Relaxed structures: Mg2ZnO3

In Mg2ZnO3, every Zn atom was replaced by Cd or Hg. Each began in the structure of Mg2ZnO3, and the atoms and the lattice relaxed within its symmetry.

Mg2ZnO3 (Cmcm), relaxed in r2SCAN (VASP):
{"group": "Cmcm", "cell": {"a": 4.221, "b": 12.692, "c": 4.221}, "sites": [["Mg", "4c", 0, 0.251, 0.25], ["Mg", "4c", 0, 0.4176, 0.75], ["O", "4c", 0, 0.0858, 0.25], ["O", "4c", 0, 0.2534, 0.75], ["O", "4c", 0, 0.4174, 0.25], ["Zn", "4c", 0, 0.0839, 0.75]]}

Mg2ZnO3 (Cmcm), relaxed in PBEsol (VASP):
{"group": "Cmcm", "cell": {"a": 4.229, "b": 12.712, "c": 4.23}, "sites": [["Mg", "4c", 0, 0.2509, 0.75], ["Mg", "4c", 0, 0.4179, 0.25], ["O", "4c", 0, 0.0853, 0.75], ["O", "4c", 0, 0.2532, 0.25], ["O", "4c", 0, 0.4173, 0.75], ["Zn", "4c", 0, 0.0839, 0.25]]}

Mg2CdO3 (Cmcm), relaxed in r2SCAN (VASP):
{"group": "Cmcm", "cell": {"a": 4.459, "b": 13.164, "c": 4.421}, "sites": [["Cd", "4c", 0, 0.0848, 0.75], ["Mg", "4c", 0, 0.2523, 0.25], ["Mg", "4c", 0, 0.4161, 0.75], ["O", "4c", 0, 0.0959, 0.25], ["O", "4c", 0, 0.2617, 0.75], ["O", "4c", 0, 0.4207, 0.25]]}

Mg2CdO3 (Cmcm), relaxed in PBEsol (VASP):
{"group": "Cmcm", "cell": {"a": 4.455, "b": 13.183, "c": 4.42}, "sites": [["Cd", "4c", 0, 0.0849, 0.75], ["Mg", "4c", 0, 0.2525, 0.25], ["Mg", "4c", 0, 0.4165, 0.75], ["O", "4c", 0, 0.0954, 0.25], ["O", "4c", 0, 0.2616, 0.75], ["O", "4c", 0, 0.4207, 0.25]]}

Mg2HgO3 (Cmcm), relaxed in PBEsol (VASP):
{"group": "Cmcm", "cell": {"a": 4.534, "b": 13.692, "c": 4.399}, "sites": [["Hg", "4c", 0, 0.0866, 0.75], ["Mg", "4c", 0, 0.2532, 0.25], ["Mg", "4c", 0, 0.4165, 0.75], ["O", "4c", 0, 0.1025, 0.25], ["O", "4c", 0, 0.267, 0.75], ["O", "4c", 0, 0.425, 0.25]]}

Mg2CdO3 (Cmcm), held on the lattice of Mg2ZnO3, relaxed in r2SCAN (VASP):
{"group": "Cmcm", "cell": {"a": 4.221, "b": 12.692, "c": 4.221}, "sites": [["Cd", "4c", 0, 0.0842, 0.25], ["Mg", "4c", 0, 0.2541, 0.75], ["Mg", "4c", 0, 0.4165, 0.25], ["O", "4c", 0, 0.0975, 0.75], ["O", "4c", 0, 0.2621, 0.25], ["O", "4c", 0, 0.4217, 0.75]]}

Mg2CdO3 (Cmcm), held on the lattice of Mg2ZnO3, relaxed in PBEsol (VASP):
{"group": "Cmcm", "cell": {"a": 4.229, "b": 12.712, "c": 4.23}, "sites": [["Cd", "4c", 0, 0.0845, 0.25], ["Mg", "4c", 0, 0.2543, 0.75], ["Mg", "4c", 0, 0.4169, 0.25], ["O", "4c", 0, 0.0971, 0.75], ["O", "4c", 0, 0.262, 0.25], ["O", "4c", 0, 0.4215, 0.75]]}
